Relaxed structures: Cd3ZnSe4

In Cd3ZnSe4, one Zn atom in 4 was replaced by Mg, Al or Hg. All runs used one cell of 32 atoms, in which the atoms and the lattice relaxed.

Cd3ZnSe4 (Pmm2), relaxed in r2SCAN:
{"group": "Pmm2", "cell": {"a": 4.235, "b": 8.513, "c": 6.032}, "sites": [["Cd", "1d", 0.5, 0.5, 0.5004], ["Cd", "2g", 0, 0.2391, 0.0008], ["Se", "1a", 0, 0, 0.2823], ["Se", "1b", 0, 0.5, 0.2387], ["Se", "2h", 0.5, 0.2363, 0.7373], ["Zn", "1c", 0.5, 0, 0.5023]]}

Cd3ZnSe4 (Pmm2), relaxed in PBEsol:
{"group": "Pmm2", "cell": {"a": 4.204, "b": 8.444, "c": 5.984}, "sites": [["Cd", "1d", 0.5, 0.5, 0.5005], ["Cd", "2g", 0, 0.2394, 0.0007], ["Se", "1a", 0, 0, 0.2817], ["Se", "1b", 0, 0.5, 0.2392], ["Se", "2h", 0.5, 0.2367, 0.7377], ["Zn", "1c", 0.5, 0, 0.5019]]}

Cd3ZnSe4 (Pmm2), relaxed in r2SCAN+rVV10:
{"group": "Pmm2", "cell": {"a": 4.211, "b": 8.471, "c": 6.003}, "sites": [["Cd", "1d", 0.5, 0.5, 0.501], ["Cd", "2g", 0, 0.239, 0.0009], ["Se", "1a", 0, 0, 0.2826], ["Se", "1b", 0, 0.5, 0.2385], ["Se", "2h", 0.5, 0.2361, 0.7371], ["Zn", "1c", 0.5, 0, 0.5019]]}

Cd3ZnSe4 (Pmm2), relaxed in HSE06:
{"group": "Pmm2", "cell": {"a": 4.252, "b": 8.535, "c": 6.044}, "sites": [["Cd", "1d", 0.5, 0.5, 0.4999], ["Cd", "2g", 0, 0.2401, 0.0006], ["Se", "1a", 0, 0, 0.28], ["Se", "1b", 0, 0.5, 0.2399], ["Se", "2h", 0.5, 0.2373, 0.7383], ["Zn", "1c", 0.5, 0, 0.5023]]}

Mg substituting for Zn in Cd3ZnSe4 (Pmm2), 1 in 4, relaxed in r2SCAN:
{"group": "Fmm2", "cell": {"a": 17.023, "b": 17.071, "c": 12.08}, "sites": [["Cd", "8b", 0.25, 0.25, 0.3748], ["Cd", "8c", 0, 0.2481, 0.8744], ["Cd", "16e", 0.1255, 0.1205, 0.1235], ["Cd", "16e", 0.1262, 0.1204, 0.626], ["Mg", "4a", 0, 0, 0.3755], ["Se", "8c", 0, 0.1174, 0.755], ["Se", "8c", 0, 0.1223, 0.2526], ["Se", "8d", 0.1238, 0, 0.9842], ["Se", "8d", 0.1302, 0, 0.4878], ["Se", "16e", 0.1251, 0.2496, 0.5045], ["Se", "16e", 0.2494, 0.1182, 0.2571], ["Zn", "4a", 0, 0, 0.8733], ["Zn", "8d", 0.2477, 0, 0.8746]]}

Mg substituting for Zn in Cd3ZnSe4 (Pmm2), 1 in 4, relaxed in PBEsol:
{"group": "Fmm2", "cell": {"a": 16.909, "b": 16.937, "c": 11.983}, "sites": [["Cd", "8b", 0.25, 0.25, 0.3749], ["Cd", "8c", 0, 0.2479, 0.8744], ["Cd", "16e", 0.1256, 0.1206, 0.1236], ["Cd", "16e", 0.1263, 0.1207, 0.6261], ["Mg", "4a", 0, 0, 0.376], ["Se", "8c", 0, 0.1175, 0.7546], ["Se", "8c", 0, 0.123, 0.252], ["Se", "8d", 0.1236, 0, 0.9846], ["Se", "8d", 0.131, 0, 0.4884], ["Se", "16e", 0.1251, 0.2496, 0.5042], ["Se", "16e", 0.2494, 0.1184, 0.2569], ["Zn", "4a", 0, 0, 0.8735], ["Zn", "8d", 0.2473, 0, 0.8746]]}

Mg substituting for Zn in Cd3ZnSe4 (Pmm2), 1 in 4, relaxed in HSE06:
{"group": "Fmm2", "cell": {"a": 17.08, "b": 17.111, "c": 12.104}, "sites": [["Cd", "8b", 0.25, 0.25, 0.3751], ["Cd", "8c", 0, 0.2484, 0.8746], ["Cd", "16e", 0.1255, 0.1208, 0.1237], ["Cd", "16e", 0.1261, 0.1207, 0.626], ["Mg", "4a", 0, 0, 0.3753], ["Se", "8c", 0, 0.1179, 0.7547], ["Se", "8c", 0, 0.1224, 0.2524], ["Se", "8d", 0.124, 0, 0.9854], ["Se", "8d", 0.1296, 0, 0.4885], ["Se", "16e", 0.1251, 0.2496, 0.5041], ["Se", "16e", 0.2495, 0.1187, 0.2564], ["Zn", "4a", 0, 0, 0.8734], ["Zn", "8d", 0.248, 0, 0.8745]]}

Al substituting for Zn in Cd3ZnSe4 (Pmm2), 1 in 4, relaxed in r2SCAN:
{"group": "Fmm2", "cell": {"a": 16.991, "b": 17.106, "c": 12.128}, "sites": [["Al", "4a", 0, 0, 0.3731], ["Cd", "8b", 0.25, 0.25, 0.3747], ["Cd", "8c", 0, 0.2491, 0.8775], ["Cd", "16e", 0.1239, 0.1211, 0.626], ["Cd", "16e", 0.1269, 0.1191, 0.123], ["Se", "8c", 0, 0.1156, 0.2581], ["Se", "8c", 0, 0.1183, 0.7579], ["Se", "8d", 0.1216, 0, 0.4819], ["Se", "8d", 0.1257, 0, 0.9833], ["Se", "16e", 0.1252, 0.2499, 0.0063], ["Se", "16e", 0.2497, 0.1182, 0.7559], ["Zn", "4a", 0, 0, 0.8744], ["Zn", "8d", 0.2488, 0, 0.8702]]}

Al substituting for Zn in Cd3ZnSe4 (Pmm2), 1 in 4, relaxed in PBEsol:
{"group": "Fmm2", "cell": {"a": 16.877, "b": 16.963, "c": 12.028}, "sites": [["Al", "4a", 0, 0, 0.3734], ["Cd", "8b", 0.25, 0.25, 0.3747], ["Cd", "8c", 0, 0.2491, 0.8777], ["Cd", "16e", 0.1239, 0.1213, 0.6261], ["Cd", "16e", 0.1269, 0.1191, 0.1232], ["Se", "8c", 0, 0.1167, 0.2572], ["Se", "8c", 0, 0.1185, 0.7576], ["Se", "8d", 0.1227, 0, 0.4829], ["Se", "8d", 0.1255, 0, 0.9835], ["Se", "16e", 0.1253, 0.2498, 0.0059], ["Se", "16e", 0.2497, 0.1185, 0.7557], ["Zn", "4a", 0, 0, 0.8745], ["Zn", "8d", 0.2488, 0, 0.8706]]}

Hg substituting for Zn in Cd3ZnSe4 (Pmm2), 1 in 4, relaxed in r2SCAN:
{"group": "Fmm2", "cell": {"a": 17.065, "b": 17.111, "c": 12.108}, "sites": [["Cd", "8b", 0.25, 0.25, 0.3746], ["Cd", "8c", 0, 0.247, 0.8753], ["Cd", "16e", 0.1264, 0.1215, 0.6271], ["Cd", "16e", 0.1265, 0.1206, 0.1224], ["Hg", "4a", 0, 0, 0.377], ["Se", "8c", 0, 0.117, 0.7548], ["Se", "8c", 0, 0.1267, 0.2482], ["Se", "8d", 0.1233, 0, 0.9841], ["Se", "8d", 0.1345, 0, 0.4921], ["Se", "16e", 0.1253, 0.2494, 0.504], ["Se", "16e", 0.2491, 0.1183, 0.2574], ["Zn", "4a", 0, 0, 0.8731], ["Zn", "8d", 0.2467, 0, 0.8739]]}

Hg substituting for Zn in Cd3ZnSe4 (Pmm2), 1 in 4, relaxed in PBEsol:
{"group": "Fmm2", "cell": {"a": 16.932, "b": 16.974, "c": 12.013}, "sites": [["Cd", "8b", 0.25, 0.25, 0.3747], ["Cd", "8c", 0, 0.247, 0.8752], ["Cd", "16e", 0.1264, 0.1215, 0.6272], ["Cd", "16e", 0.1265, 0.1208, 0.1224], ["Hg", "4a", 0, 0, 0.3763], ["Se", "8c", 0, 0.1171, 0.7547], ["Se", "8c", 0, 0.1267, 0.2481], ["Se", "8d", 0.1234, 0, 0.9846], ["Se", "8d", 0.134, 0, 0.4922], ["Se", "16e", 0.1253, 0.2493, 0.5038], ["Se", "16e", 0.249, 0.1185, 0.2573], ["Zn", "4a", 0, 0, 0.8735], ["Zn", "8d", 0.2468, 0, 0.8742]]}

Hg substituting for Zn in Cd3ZnSe4 (Pmm2), 1 in 4, relaxed in r2SCAN+rVV10:
{"group": "Fmm2", "cell": {"a": 16.97, "b": 17.021, "c": 12.047}, "sites": [["Cd", "8b", 0.25, 0.25, 0.3744], ["Cd", "8c", 0, 0.247, 0.875], ["Cd", "16e", 0.1263, 0.1216, 0.6271], ["Cd", "16e", 0.1265, 0.1204, 0.1224], ["Hg", "4a", 0, 0, 0.3778], ["Se", "8c", 0, 0.1169, 0.7547], ["Se", "8c", 0, 0.1265, 0.2484], ["Se", "8d", 0.1233, 0, 0.9839], ["Se", "8d", 0.1347, 0, 0.4921], ["Se", "16e", 0.1253, 0.2495, 0.5041], ["Se", "16e", 0.249, 0.1182, 0.2575], ["Zn", "4a", 0, 0, 0.8732], ["Zn", "8d", 0.2466, 0, 0.874]]}

Hg substituting for Zn in Cd3ZnSe4 (Pmm2), 1 in 4, relaxed in HSE06:
{"group": "Fmm2", "cell": {"a": 17.115, "b": 17.151, "c": 12.134}, "sites": [["Cd", "8b", 0.25, 0.25, 0.3749], ["Cd", "8c", 0, 0.2473, 0.8754], ["Cd", "16e", 0.1262, 0.1216, 0.6271], ["Cd", "16e", 0.1263, 0.1211, 0.1226], ["Hg", "4a", 0, 0, 0.3758], ["Se", "8c", 0, 0.1176, 0.7546], ["Se", "8c", 0, 0.1264, 0.2483], ["Se", "8d", 0.1236, 0, 0.9853], ["Se", "8d", 0.1332, 0, 0.4924], ["Se", "16e", 0.1253, 0.2494, 0.5036], ["Se", "16e", 0.2492, 0.1188, 0.2568], ["Zn", "4a", 0, 0, 0.8734], ["Zn", "8d", 0.2472, 0, 0.8741]]}
